Crystal record: PbCd4S5 (I4/mmm)

PbCd4S5 was derived from PbSn4Se5 (I4/mmm; itself made from PbSn4Te5 by substitution) by replacing Se by S, then replacing Sn by Cd.

The geometry is from PBEsol (VASP, 500 eV cutoff) under symmetry constraints. Values from the machine-learned potential PET-MAD-S 1.6 follow a separate relaxation.

Computing times, on virtual CPUs of a shared server
Method | k-points | One run
PBEsol (VASP) | 7×7×7 | 4.6 min on 1 CPU
SCAN (VASP) | 7×7×7 | 8 min on 2 CPUs
PET-MAD-S 1.6 | n/a | under 1 s on 1 CPU
One run is the wall time to compute the 10-atom cell from scratch, at fixed geometry with those k-points, plus any analysis of its bands, orbitals and charges, which differs between methods.

A machine-learned potential finds that this structure, once disturbed, distorts and gains at least 9 meV per atom. The density of states is a broadened average over interpolated bands, and can be 20% or more from the value at the Fermi level itself. The formation energy's elemental references include the S8 molecule.

data_PbCd4S5
_symmetry_space_group_name_H-M 'I4/mmm'
_symmetry_Int_Tables_number 139
_cell_length_a 3.914
_cell_length_b 3.914
_cell_length_c 27.369
_cell_angle_alpha 90
_cell_angle_beta 90
_cell_angle_gamma 90
loop_
_atom_site_label
_atom_site_fract_x
_atom_site_fract_y
_atom_site_fract_z
S1 0 0 0.1047
S2 0 0 0.5
S3 0 0 0.2988
Cd1 0 0 0.3962
Cd2 0 0 0.2018
Pb1 0 0 0

Property | Method and value
Formation energy (eV/atom) | PBEsol gives −0.508, PET-MAD-S 1.6 gives −0.707
Volume per atom (Å³) | PBEsol gives 20.96, PET-MAD-S 1.6 gives 21.54
Bulk modulus (GPa) | PET-MAD-S 1.6 gives 70
Density of states at E_F (states/eV per atom) | PBEsol gives 0.08

It has no band gap in PBEsol, and the states at the Fermi level are mainly S p and Cd s.

At 0 K, PET-MAD-S 1.6 finds it unstable, with imaginary vibration in a supercell of 40 atoms (down to 49i cm⁻¹).